Relaxed structures: Ti3HfCN3

In Ti3HfCN3, every Ti atom was replaced by V, Zr or Nb. Each began in the structure of Ti3HfCN3, and the atoms and the lattice relaxed within its symmetry.

Ti3HfCN3 (I4mm), relaxed in PBEsol (our DFT code):
{"group": "I4mm", "cell": {"a": 4.313, "c": 8.646}, "sites": [["C", "2a", 0, 0, 0.7549], ["Hf", "2a", 0, 0, 0.5017], ["N", "2a", 0, 0, 0.2463], ["N", "4b", 0, 0.5, 0.4999], ["Ti", "2a", 0, 0, 0.9959], ["Ti", "4b", 0, 0.5, 0.2507]]}

Ti3HfCN3 (I4mm), relaxed in SG4 (VASP):
{"group": "I4mm", "cell": {"a": 4.309, "c": 8.642}, "sites": [["C", "2a", 0, 0, 0.7547], ["Hf", "2a", 0, 0, 0.5013], ["N", "2a", 0, 0, 0.2468], ["N", "4b", 0, 0.5, 0.4999], ["Ti", "2a", 0, 0, 0.9962], ["Ti", "4b", 0, 0.5, 0.2506]]}

Ti3HfCN3 (I4mm), relaxed in r2SCAN+D3(BJ) (our DFT code):
{"group": "I4mm", "cell": {"a": 4.323, "c": 8.678}, "sites": [["C", "2a", 0, 0, 0.7545], ["Hf", "2a", 0, 0, 0.503], ["N", "2a", 0, 0, 0.2471], ["N", "4b", 0, 0.5, 0.4998], ["Ti", "2a", 0, 0, 0.994], ["Ti", "4b", 0, 0.5, 0.2509]]}

Ti3HfCN3 (I4mm), relaxed in HSE06 (our DFT code):
{"group": "I4mm", "cell": {"a": 4.316, "c": 8.703}, "sites": [["C", "2a", 0, 0, 0.7552], ["Hf", "2a", 0, 0, 0.5054], ["N", "2a", 0, 0, 0.2471], ["N", "4b", 0, 0.5, 0.4994], ["Ti", "2a", 0, 0, 0.9908], ["Ti", "4b", 0, 0.5, 0.2514]]}

V3HfCN3 (I4mm), relaxed in PBEsol (our DFT code):
{"group": "I4mm", "cell": {"a": 4.214, "c": 8.469}, "sites": [["C", "2a", 0, 0, 0.7576], ["Hf", "2a", 0, 0, 0.4999], ["N", "2a", 0, 0, 0.2425], ["N", "4b", 0, 0.5, 0.0023], ["V", "2a", 0, 0, 0.9894], ["V", "4b", 0, 0.5, 0.253]]}

V3HfCN3 (I4mm), relaxed in r2SCAN+D3(BJ) (our DFT code):
{"group": "I4mm", "cell": {"a": 4.221, "c": 8.516}, "sites": [["C", "2a", 0, 0, 0.7572], ["Hf", "2a", 0, 0, 0.5006], ["N", "2a", 0, 0, 0.2438], ["N", "4b", 0, 0.5, 0.002], ["V", "2a", 0, 0, 0.9872], ["V", "4b", 0, 0.5, 0.2536]]}

V3HfCN3 (I4mm), relaxed in HSE06 (our DFT code):
{"group": "I4mm", "cell": {"a": 4.205, "c": 8.536}, "sites": [["C", "2a", 0, 0, 0.7572], ["Hf", "2a", 0, 0, 0.4995], ["N", "2a", 0, 0, 0.2427], ["N", "4b", 0, 0.5, 0.0022], ["V", "2a", 0, 0, 0.9857], ["V", "4b", 0, 0.5, 0.2552]]}

Zr3HfCN3 (I4mm), relaxed in r2SCAN (our DFT code):
{"group": "I4mm", "cell": {"a": 4.6, "c": 9.223}, "sites": [["C", "2a", 0, 0, 0.7468], ["Hf", "2a", 0, 0, 0.5051], ["N", "2a", 0, 0, 0.2542], ["N", "4b", 0, 0.5, 0.4995], ["Zr", "2a", 0, 0, 0.9948], ["Zr", "4b", 0, 0.5, 0.2501]]}

Zr3HfCN3 (I4mm), relaxed in SG4 (VASP):
{"group": "I4mm", "cell": {"a": 4.563, "c": 9.142}, "sites": [["C", "2a", 0, 0, 0.747], ["Hf", "2a", 0, 0, 0.5031], ["N", "2a", 0, 0, 0.254], ["N", "4b", 0, 0.5, 0.4995], ["Zr", "2a", 0, 0, 0.9968], ["Zr", "4b", 0, 0.5, 0.25]]}

Zr3HfCN3 (I4mm), relaxed in r2SCAN+D3(BJ) (our DFT code):
{"group": "I4mm", "cell": {"a": 4.585, "c": 9.191}, "sites": [["C", "2a", 0, 0, 0.7468], ["Hf", "2a", 0, 0, 0.5049], ["N", "2a", 0, 0, 0.2541], ["N", "4b", 0, 0.5, 0.4995], ["Zr", "2a", 0, 0, 0.9951], ["Zr", "4b", 0, 0.5, 0.2501]]}

Zr3HfCN3 (I4mm), relaxed in HSE06 (our DFT code):
{"group": "I4mm", "cell": {"a": 4.579, "c": 9.197}, "sites": [["C", "2a", 0, 0, 0.7474], ["Hf", "2a", 0, 0, 0.5053], ["N", "2a", 0, 0, 0.2536], ["N", "4b", 0, 0.5, 0.4995], ["Zr", "2a", 0, 0, 0.9945], ["Zr", "4b", 0, 0.5, 0.2501]]}

Nb3HfCN3 (I4mm), relaxed in PBEsol (our DFT code):
{"group": "I4mm", "cell": {"a": 4.422, "c": 8.895}, "sites": [["C", "2a", 0, 0, 0.7502], ["Hf", "2a", 0, 0, 0.5013], ["N", "2a", 0, 0, 0.2507], ["N", "4b", 0, 0.5, 0.0006], ["Nb", "2a", 0, 0, 0.9949], ["Nb", "4b", 0, 0.5, 0.2508]]}

Nb3HfCN3 (I4mm), relaxed in r2SCAN+D3(BJ) (our DFT code):
{"group": "I4mm", "cell": {"a": 4.433, "c": 8.944}, "sites": [["C", "2a", 0, 0, 0.7488], ["Hf", "2a", 0, 0, 0.5017], ["N", "2a", 0, 0, 0.251], ["N", "4b", 0, 0.5, 0.0015], ["Nb", "2a", 0, 0, 0.9917], ["Nb", "4b", 0, 0.5, 0.2519]]}

Nb3HfCN3 (I4mm), relaxed in HSE06 (our DFT code):
{"group": "I4mm", "cell": {"a": 4.421, "c": 8.938}, "sites": [["C", "2a", 0, 0, 0.7492], ["Hf", "2a", 0, 0, 0.5016], ["N", "2a", 0, 0, 0.2502], ["N", "4b", 0, 0.5, 0.0016], ["Nb", "2a", 0, 0, 0.9919], ["Nb", "4b", 0, 0.5, 0.2519]]}

V3HfCN3 (I4mm), held on the lattice of Ti3HfCN3, spin-polarized, relaxed in r2SCAN (our DFT code):
{"group": "I4mm", "cell": {"a": 4.339, "c": 8.716}, "sites": [["C", "2a", 0, 0, 0.7571], ["Hf", "2a", 0, 0, 0.5002], ["N", "2a", 0, 0, 0.2433], ["N", "4b", 0, 0.5, 0.0018], ["V", "2a", 0, 0, 0.9872], ["V", "4b", 0, 0.5, 0.2543]]}

V3HfCN3 (I4mm), held on the lattice of Ti3HfCN3, spin-polarized, relaxed in PBEsol (our DFT code):
{"group": "I4mm", "cell": {"a": 4.313, "c": 8.646}, "sites": [["C", "2a", 0, 0, 0.7575], ["Hf", "2a", 0, 0, 0.5012], ["N", "2a", 0, 0, 0.2451], ["N", "4b", 0, 0.5, 0.0015], ["V", "2a", 0, 0, 0.9858], ["V", "4b", 0, 0.5, 0.2537]]}

V3HfCN3 (I4mm), held on the lattice of Ti3HfCN3, spin-polarized, relaxed in r2SCAN+D3(BJ) (our DFT code):
{"group": "I4mm", "cell": {"a": 4.323, "c": 8.678}, "sites": [["C", "2a", 0, 0, 0.757], ["Hf", "2a", 0, 0, 0.5004], ["N", "2a", 0, 0, 0.2428], ["N", "4b", 0, 0.5, 0.0018], ["V", "2a", 0, 0, 0.9874], ["V", "4b", 0, 0.5, 0.2544]]}

V3HfCN3 (I4mm), held on the lattice of Ti3HfCN3, spin-polarized, relaxed in HSE06 (our DFT code):
{"group": "I4mm", "cell": {"a": 4.316, "c": 8.703}, "sites": [["C", "2a", 0, 0, 0.7633], ["Hf", "2a", 0, 0, 0.5005], ["N", "2a", 0, 0, 0.2476], ["N", "4b", 0, 0.5, 0.0007], ["V", "2a", 0, 0, 0.9839], ["V", "4b", 0, 0.5, 0.2517]]}
